Computed properties of Co2ZrSiGe (Cmme)

Co2ZrSiGe was modelled from Co2ZrSi2 (I4/mmm) by making a 2 + 2 superlattice of Si and Ge (110) planes.

The geometry is from r2SCAN (VASP, 500 eV cutoff) under symmetry constraints. Single-point runs followed with BEEF-vdW (VASP). Values from PBEsol (GPAW) and the machine-learned potential MACE-MPA-0 follow a separate relaxation.

Computing times, on virtual CPUs of a shared Intel Xeon server
Method | k-points | One run
r2SCAN (VASP) | 7×7×3 | not given
r2SCAN (GPAW) | 7×7×3 | 11 min on 8 CPUs
PBEsol (GPAW) | 7×7×3 | 4.5 min on 8 CPUs
BEEF-vdW (VASP) | 7×7×3 | not given
MACE-MPA-0 | n/a | under 1 s on 1 CPU
One run is the wall time to compute the 20-atom cell from scratch, at fixed geometry with those k-points, plus any analysis of its bands, orbitals and charges, which differs between methods.

The properties listed below are for a state with no moment on Co. BEEF-vdW is a GGA with nonlocal correlation for dispersion forces, fitted with surface chemistry in mind. The density of states is a broadened average over interpolated bands, and can be 20% or more from the value at the Fermi level itself.

Orthorhombic, Cmme (No. 67), with a = 5.312 Å, b = 9.775 Å, c = 10.652 Å
Ge 8m (0, 0.127, 0.3728)
Si 8m (0, 0.628, 0.1228)
Co 4b (1/4, 0, 1/2), 4a (1/4, 0, 0), 8l (1/4, 0, 0.2433)
Zr 4g (0, 1/4, 0.6307), 4g (0, 1/4, 0.1203)

Property | r2SCAN | PBEsol | MACE-MPA-0 | BEEF-vdW
Formation energy (eV/atom) | −0.603 | −0.717 | −0.649 | n/a
Volume per atom (Å³) | 13.83 | 13.73 | 14.12 | n/a
Bulk modulus (GPa) | n/a | n/a | 188 | n/a
Density of states within 0.4 eV of E_F (states/eV per atom) | 0.56 | 0.65 | n/a | 0.66

It has no band gap in r2SCAN, and the states at the Fermi level are mainly Co d and Zr d.

At 0 K, MACE-MPA-0 finds no imaginary vibration in a supercell of 80 atoms.